Relaxed structures: AlGaAs2

Films of AlGaAs2 with (110) faces were cut to different thicknesses. Each has the bulk's composition, and bare surfaces. Indices refer to the conventional cell of the ordered crystal (P4/mmm). On the cubic axes of the simpler crystal in which Ga and Al aren't told apart, (110) is of the type {100}. The in-plane lattice was held at the bulk's, and all atoms relaxed.

The (110) surface of AlGaAs2 (P4/mmm), 5.4 Å film, relaxed in PBE (GPAW):
8
Lattice="5.3534 0 0 0 5.3577 0 0 0 15.6821" pbc="T T F"
As 2.677 0 6.146
As 0 2.679 6.323
Al 0 0 6.815
Ga 2.677 2.679 6.948
Ga 2.677 0 8.734
Al 0 2.679 8.867
As 0 0 9.359
As 2.677 2.679 9.536

The (110) surface of AlGaAs2 (P4/mmm), 8.0 Å film, relaxed in PBE (GPAW):
12
Lattice="5.3534 0 0 0 5.3577 0 0 0 18.3643" pbc="T T F"
As 2.677 0 6.327
As 0 2.679 6.508
Ga 2.677 2.679 6.571
Al 0 0 6.651
As 0 0 9.182
Ga 2.677 0 9.182
Al 0 2.679 9.182
As 2.677 2.679 9.182
Al 0 0 11.713
Ga 2.677 2.679 11.793
As 0 2.679 11.856
As 2.677 0 12.038

The (110) surface of AlGaAs2 (P4/mmm), 10.7 Å film, relaxed in PBE (GPAW):
16
Lattice="5.3534 0 0 0 5.3577 0 0 0 21.0464" pbc="T T F"
As 2.677 0 6.37
As 0 2.679 6.422
Ga 2.677 2.679 6.7
Al 0 0 6.802
Ga 2.677 0 8.981
Al 0 2.679 9.012
As 2.677 2.679 9.303
As 0 0 9.361
As 2.677 0 11.744
As 0 2.679 11.685
Al 0 0 12.034
Ga 2.677 2.679 12.065
Al 0 2.679 14.245
Ga 2.677 0 14.347
As 0 0 14.624
As 2.677 2.679 14.677

The (110) surface of AlGaAs2 (P4/mmm), 13.4 Å film, relaxed in PBE (GPAW):
20
Lattice="5.3534 0 0 0 5.3577 0 0 0 23.7285" pbc="T T F"
As 2.677 0 6.35
As 0 2.679 6.489
Ga 2.677 2.679 6.613
Al 0 0 6.733
Ga 2.677 0 9.003
Al 0 2.679 9.111
As 0 0 9.303
As 2.677 2.679 9.273
Al 0 0 11.864
As 2.677 0 11.864
As 0 2.679 11.864
Ga 2.677 2.679 11.864
As 0 0 14.426
As 2.677 2.679 14.456
Al 0 2.679 14.618
Ga 2.677 0 14.726
Al 0 0 16.995
Ga 2.677 2.679 17.116
As 0 2.679 17.24
As 2.677 0 17.378
